Relaxed structures: Al6P5Sb

In Al6P5Sb, one P atom in 15 (site 5 of 5) was replaced by Si, S or Se. All runs used one cell of 36 atoms, in which the atoms and the lattice relaxed.

Al6P5Sb (P3m1), relaxed in r2SCAN (VASP):
{"group": "P3m1", "cell": {"a": 3.946, "c": 19.415}, "sites": [["Al", "1a", 0, 0, 0.0147], ["Al", "1a", 0, 0, 0.4974], ["Al", "1b", "1/3", "2/3", 0.1751], ["Al", "1b", "1/3", "2/3", 0.6585], ["Al", "1c", "2/3", "1/3", 0.3363], ["Al", "1c", "2/3", "1/3", 0.8195], ["P", "1a", 0, 0, 0.1364], ["P", "1a", 0, 0, 0.6196], ["P", "1b", "1/3", "2/3", 0.2973], ["P", "1b", "1/3", "2/3", 0.7808], ["P", "1c", "2/3", "1/3", 0.4585], ["Sb", "1c", "2/3", "1/3", 0.9559]]}

Al6P5Sb (P3m1), relaxed in rMS-RPBEl (VASP):
{"group": "P3m1", "cell": {"a": 3.973, "c": 19.558}, "sites": [["Al", "1a", 0, 0, 0.0147], ["Al", "1a", 0, 0, 0.4974], ["Al", "1b", "1/3", "2/3", 0.3363], ["Al", "1b", "1/3", "2/3", 0.8195], ["Al", "1c", "2/3", "1/3", 0.175], ["Al", "1c", "2/3", "1/3", 0.6586], ["P", "1a", 0, 0, 0.1364], ["P", "1a", 0, 0, 0.6196], ["P", "1b", "1/3", "2/3", 0.4584], ["P", "1c", "2/3", "1/3", 0.2973], ["P", "1c", "2/3", "1/3", 0.7808], ["Sb", "1b", "1/3", "2/3", 0.956]]}

Al6P5Sb (P3m1), relaxed in HSE06 (VASP):
{"group": "P3m1", "cell": {"a": 3.944, "c": 19.394}, "sites": [["Al", "1a", 0, 0, 0.0144], ["Al", "1a", 0, 0, 0.4974], ["Al", "1b", "1/3", "2/3", 0.1748], ["Al", "1b", "1/3", "2/3", 0.6587], ["Al", "1c", "2/3", "1/3", 0.3362], ["Al", "1c", "2/3", "1/3", 0.8198], ["P", "1a", 0, 0, 0.1362], ["P", "1a", 0, 0, 0.6197], ["P", "1b", "1/3", "2/3", 0.2972], ["P", "1b", "1/3", "2/3", 0.781], ["P", "1c", "2/3", "1/3", 0.4584], ["Sb", "1c", "2/3", "1/3", 0.9561]]}

Si substituting for P (site 5 of 5) in Al6P5Sb (P3m1), 1 in 15, relaxed in r2SCAN (VASP):
{"group": "P31m", "cell": {"a": 6.812, "c": 19.597}, "sites": [["Al", "1a", 0, 0, 0.0183], ["Al", "1a", 0, 0, 0.4972], ["Al", "2b", "1/3", "2/3", 0.0196], ["Al", "2b", "1/3", "2/3", 0.4968], ["Al", "3c", 0, 0.3332, 0.6568], ["Al", "3c", 0, 0.3356, 0.1769], ["Al", "3c", 0, 0.6652, 0.8166], ["Al", "3c", 0, 0.6679, 0.337], ["P", "1a", 0, 0, 0.6188], ["P", "2b", "1/3", "2/3", 0.1383], ["P", "2b", "1/3", "2/3", 0.6187], ["P", "3c", 0, 0.3324, 0.7787], ["P", "3c", 0, 0.336, 0.2989], ["P", "3c", 0, 0.6674, 0.4588], ["Sb", "3c", 0, 0.6653, 0.9531], ["Si", "1a", 0, 0, 0.1386]]}

Si substituting for P (site 5 of 5) in Al6P5Sb (P3m1), 1 in 15, relaxed in PBEsol (VASP):
{"group": "P31m", "cell": {"a": 6.805, "c": 19.588}, "sites": [["Al", "1a", 0, 0, 0.0185], ["Al", "1a", 0, 0, 0.4973], ["Al", "2b", "1/3", "2/3", 0.0198], ["Al", "2b", "1/3", "2/3", 0.4967], ["Al", "3c", 0, 0.3332, 0.6567], ["Al", "3c", 0, 0.3361, 0.177], ["Al", "3c", 0, 0.665, 0.8165], ["Al", "3c", 0, 0.6682, 0.337], ["P", "1a", 0, 0, 0.6187], ["P", "2b", "1/3", "2/3", 0.1387], ["P", "2b", "1/3", "2/3", 0.6186], ["P", "3c", 0, 0.3322, 0.7785], ["P", "3c", 0, 0.3362, 0.299], ["P", "3c", 0, 0.6674, 0.4588], ["Sb", "3c", 0, 0.6655, 0.9528], ["Si", "1a", 0, 0, 0.1391]]}

Si substituting for P (site 5 of 5) in Al6P5Sb (P3m1), 1 in 15, relaxed in rMS-RPBEl (VASP):
{"group": "P31m", "cell": {"a": 6.856, "c": 19.746}, "sites": [["Al", "1a", 0, 0, 0.0179], ["Al", "1a", 0, 0, 0.4972], ["Al", "2b", "1/3", "2/3", 0.0199], ["Al", "2b", "1/3", "2/3", 0.4968], ["Al", "3c", 0, 0.3331, 0.6569], ["Al", "3c", 0, 0.3356, 0.1769], ["Al", "3c", 0, 0.665, 0.8167], ["Al", "3c", 0, 0.6679, 0.337], ["P", "1a", 0, 0, 0.6187], ["P", "2b", "1/3", "2/3", 0.1386], ["P", "2b", "1/3", "2/3", 0.6186], ["P", "3c", 0, 0.3323, 0.7787], ["P", "3c", 0, 0.336, 0.2988], ["P", "3c", 0, 0.6673, 0.4587], ["Sb", "3c", 0, 0.6649, 0.9531], ["Si", "1a", 0, 0, 0.1384]]}

Si substituting for P (site 5 of 5) in Al6P5Sb (P3m1), 1 in 15, relaxed in HSE06 (VASP):
{"group": "P31m", "cell": {"a": 6.805, "c": 19.59}, "sites": [["Al", "1a", 0, 0, 0.0185], ["Al", "1a", 0, 0, 0.4972], ["Al", "2b", "1/3", "2/3", 0.0199], ["Al", "2b", "1/3", "2/3", 0.4967], ["Al", "3c", 0, 0.3332, 0.6568], ["Al", "3c", 0, 0.3355, 0.1769], ["Al", "3c", 0, 0.6651, 0.8166], ["Al", "3c", 0, 0.668, 0.3369], ["P", "1a", 0, 0, 0.6188], ["P", "2b", "1/3", "2/3", 0.1386], ["P", "2b", "1/3", "2/3", 0.6186], ["P", "3c", 0, 0.3324, 0.7787], ["P", "3c", 0, 0.3361, 0.2989], ["P", "3c", 0, 0.6673, 0.4588], ["Sb", "3c", 0, 0.6653, 0.9529], ["Si", "1a", 0, 0, 0.1389]]}

S substituting for P (site 5 of 5) in Al6P5Sb (P3m1), 1 in 15, relaxed in r2SCAN (VASP):
{"group": "P31m", "cell": {"a": 6.834, "c": 19.355}, "sites": [["Al", "1a", 0, 0, 0.0141], ["Al", "1a", 0, 0, 0.4967], ["Al", "2b", "1/3", "2/3", 0.0146], ["Al", "2b", "1/3", "2/3", 0.497], ["Al", "3c", 0, 0.3333, 0.6579], ["Al", "3c", 0, 0.3435, 0.177], ["Al", "3c", 0, 0.6658, 0.3361], ["Al", "3c", 0, 0.6675, 0.8187], ["P", "1a", 0, 0, 0.6193], ["P", "2b", "1/3", "2/3", 0.1361], ["P", "2b", "1/3", "2/3", 0.6195], ["P", "3c", 0, 0.3315, 0.2974], ["P", "3c", 0, 0.3337, 0.781], ["P", "3c", 0, 0.6663, 0.4582], ["S", "1a", 0, 0, 0.1375], ["Sb", "3c", 0, 0.6665, 0.9564]]}

S substituting for P (site 5 of 5) in Al6P5Sb (P3m1), 1 in 15, relaxed in PBEsol (VASP):
{"group": "P31m", "cell": {"a": 6.827, "c": 19.34}, "sites": [["Al", "1a", 0, 0, 0.0145], ["Al", "1a", 0, 0, 0.4966], ["Al", "2b", "1/3", "2/3", 0.0145], ["Al", "2b", "1/3", "2/3", 0.497], ["Al", "3c", 0, 0.3333, 0.6578], ["Al", "3c", 0, 0.3426, 0.1771], ["Al", "3c", 0, 0.6655, 0.3362], ["Al", "3c", 0, 0.6676, 0.8185], ["P", "1a", 0, 0, 0.6193], ["P", "2b", "1/3", "2/3", 0.1361], ["P", "2b", "1/3", "2/3", 0.6196], ["P", "3c", 0, 0.3313, 0.2977], ["P", "3c", 0, 0.3338, 0.7809], ["P", "3c", 0, 0.6662, 0.4583], ["S", "1a", 0, 0, 0.1379], ["Sb", "3c", 0, 0.6667, 0.9559]]}

S substituting for P (site 5 of 5) in Al6P5Sb (P3m1), 1 in 15, relaxed in rMS-RPBEl (VASP):
{"group": "P31m", "cell": {"a": 6.877, "c": 19.506}, "sites": [["Al", "1a", 0, 0, 0.0144], ["Al", "1a", 0, 0, 0.4966], ["Al", "2b", "1/3", "2/3", 0.0146], ["Al", "2b", "1/3", "2/3", 0.4969], ["Al", "3c", 0, 0.3333, 0.658], ["Al", "3c", 0, 0.3437, 0.1771], ["Al", "3c", 0, 0.6658, 0.336], ["Al", "3c", 0, 0.6675, 0.8189], ["P", "1a", 0, 0, 0.6192], ["P", "2b", "1/3", "2/3", 0.1361], ["P", "2b", "1/3", "2/3", 0.6194], ["P", "3c", 0, 0.3316, 0.2975], ["P", "3c", 0, 0.3337, 0.7809], ["P", "3c", 0, 0.6663, 0.458], ["S", "1a", 0, 0, 0.1376], ["Sb", "3c", 0, 0.6665, 0.9564]]}

S substituting for P (site 5 of 5) in Al6P5Sb (P3m1), 1 in 15, relaxed in HSE06 (VASP):
{"group": "P31m", "cell": {"a": 6.832, "c": 19.33}, "sites": [["Al", "1a", 0, 0, 0.0139], ["Al", "1a", 0, 0, 0.4969], ["Al", "2b", "1/3", "2/3", 0.0142], ["Al", "2b", "1/3", "2/3", 0.4973], ["Al", "3c", 0, 0.3333, 0.658], ["Al", "3c", 0, 0.3438, 0.1767], ["Al", "3c", 0, 0.6661, 0.3362], ["Al", "3c", 0, 0.6676, 0.8186], ["P", "1a", 0, 0, 0.6195], ["P", "2b", "1/3", "2/3", 0.1359], ["P", "2b", "1/3", "2/3", 0.6197], ["P", "3c", 0, 0.3318, 0.2974], ["P", "3c", 0, 0.3337, 0.7811], ["P", "3c", 0, 0.6663, 0.4583], ["S", "1a", 0, 0, 0.1374], ["Sb", "3c", 0, 0.6666, 0.9563]]}

Se substituting for P (site 5 of 5) in Al6P5Sb (P3m1), 1 in 15, relaxed in r2SCAN (VASP):
{"group": "P31m", "cell": {"a": 6.85, "c": 19.417}, "sites": [["Al", "1a", 0, 0, 0.0081], ["Al", "1a", 0, 0, 0.4972], ["Al", "2b", "1/3", "2/3", 0.0144], ["Al", "2b", "1/3", "2/3", 0.4974], ["Al", "3c", 0, 0.3332, 0.6576], ["Al", "3c", 0, 0.3536, 0.179], ["Al", "3c", 0, 0.6664, 0.8176], ["Al", "3c", 0, 0.6664, 0.3373], ["P", "1a", 0, 0, 0.6194], ["P", "2b", "1/3", "2/3", 0.1361], ["P", "2b", "1/3", "2/3", 0.6196], ["P", "3c", 0, 0.3328, 0.2989], ["P", "3c", 0, 0.333, 0.7803], ["P", "3c", 0, 0.6666, 0.459], ["Sb", "3c", 0, 0.6624, 0.9549], ["Se", "1a", 0, 0, 0.1368]]}

Se substituting for P (site 5 of 5) in Al6P5Sb (P3m1), 1 in 15, relaxed in PBEsol (VASP):
{"group": "P31m", "cell": {"a": 6.843, "c": 19.406}, "sites": [["Al", "1a", 0, 0, 0.0078], ["Al", "1a", 0, 0, 0.4972], ["Al", "2b", "1/3", "2/3", 0.0145], ["Al", "2b", "1/3", "2/3", 0.4974], ["Al", "3c", 0, 0.3331, 0.6574], ["Al", "3c", 0, 0.3529, 0.1793], ["Al", "3c", 0, 0.6661, 0.3376], ["Al", "3c", 0, 0.6665, 0.8172], ["P", "1a", 0, 0, 0.6194], ["P", "2b", "1/3", "2/3", 0.1362], ["P", "2b", "1/3", "2/3", 0.6196], ["P", "3c", 0, 0.3325, 0.2993], ["P", "3c", 0, 0.3331, 0.7801], ["P", "3c", 0, 0.6665, 0.4592], ["Sb", "3c", 0, 0.6619, 0.9544], ["Se", "1a", 0, 0, 0.1368]]}

Se substituting for P (site 5 of 5) in Al6P5Sb (P3m1), 1 in 15, relaxed in rMS-RPBEl (VASP):
{"group": "P31m", "cell": {"a": 6.894, "c": 19.57}, "sites": [["Al", "1a", 0, 0, 0.008], ["Al", "1a", 0, 0, 0.4971], ["Al", "2b", "1/3", "2/3", 0.0146], ["Al", "2b", "1/3", "2/3", 0.4973], ["Al", "3c", 0, 0.3331, 0.6577], ["Al", "3c", 0, 0.3536, 0.179], ["Al", "3c", 0, 0.6663, 0.8179], ["Al", "3c", 0, 0.6664, 0.3372], ["P", "1a", 0, 0, 0.6192], ["P", "2b", "1/3", "2/3", 0.1361], ["P", "2b", "1/3", "2/3", 0.6194], ["P", "3c", 0, 0.3329, 0.2989], ["P", "3c", 0, 0.333, 0.7802], ["P", "3c", 0, 0.6666, 0.4588], ["Sb", "3c", 0, 0.662, 0.9549], ["Se", "1a", 0, 0, 0.1367]]}

Se substituting for P (site 5 of 5) in Al6P5Sb (P3m1), 1 in 15, relaxed in HSE06 (VASP):
{"group": "P31m", "cell": {"a": 6.846, "c": 19.394}, "sites": [["Al", "1a", 0, 0, 0.0078], ["Al", "1a", 0, 0, 0.4974], ["Al", "2b", "1/3", "2/3", 0.0141], ["Al", "2b", "1/3", "2/3", 0.4976], ["Al", "3c", 0, 0.3332, 0.6576], ["Al", "3c", 0, 0.3537, 0.1788], ["Al", "3c", 0, 0.6665, 0.8175], ["Al", "3c", 0, 0.6667, 0.3374], ["P", "1a", 0, 0, 0.6196], ["P", "2b", "1/3", "2/3", 0.1359], ["P", "2b", "1/3", "2/3", 0.6197], ["P", "3c", 0, 0.3331, 0.7803], ["P", "3c", 0, 0.3331, 0.2989], ["P", "3c", 0, 0.6666, 0.4591], ["Sb", "3c", 0, 0.6625, 0.9548], ["Se", "1a", 0, 0, 0.1368]]}
